Crystal record: Nb5Co (Cmmm)

The starting structure is a calculated one from the Alexandria database (agm001194954).

How was it computed?
r2SCAN: meta-GGA DFT (VASP), gave the structure
PBEsol: plane-wave DFT (GPAW), relaxed for itself
MACE-MPA-0: machine-learned potential, relaxed for itself

Computing times, on virtual CPUs of a shared Intel Xeon server
Method | k-points | One run
r2SCAN (VASP) | 9×9×12 | not given
PBEsol (GPAW) | 9×9×12 | 3 min on 8 CPUs
MGGAC (VASP) | 9×9×12 | not given
MACE-MPA-0 | n/a | under 1 s on 1 CPU
One run is the wall time to compute the 6-atom cell from scratch, at fixed geometry with those k-points, plus any analysis of its bands, orbitals and charges, which differs between methods.

The properties listed below are for a state with no moment on Co. The density of states is a broadened average over interpolated bands, and can be 20% or more from the value at the Fermi level itself.

Where are the atoms?
The crystal is orthorhombic (Cmmm). Its primitive cell in POSCAR format:
Nb5Co
1.0
2.2854 -6.7135 0
2.2854 6.7135 0
0 0 3.2477
Co Nb
1 5
Direct
0.5 0.5 0.5
0 0 0
0.6597 0.3403 0
0.3403 0.6597 0
0.8364 0.1636 0.5
0.1636 0.8364 0.5

What does the calculation predict?
Property | Method and value
Formation energy (eV/atom) | r2SCAN gives 0.031, PBEsol gives −0.020, MACE-MPA-0 gives −0.012
Volume per atom (Å³) | r2SCAN gives 16.61, PBEsol gives 16.19, MACE-MPA-0 gives 16.91
Bulk modulus (GPa) | MACE-MPA-0 gives 195
Density of states at E_F (states/eV per atom) | r2SCAN gives 0.87, PBEsol gives 0.90

It has no band gap in r2SCAN, and the states at the Fermi level are mainly Nb d and Co d.

What is known of its stability?
At 0 K, MACE-MPA-0 finds no imaginary vibration in a supercell of 24 atoms. In r2SCAN it is unstable against its elements.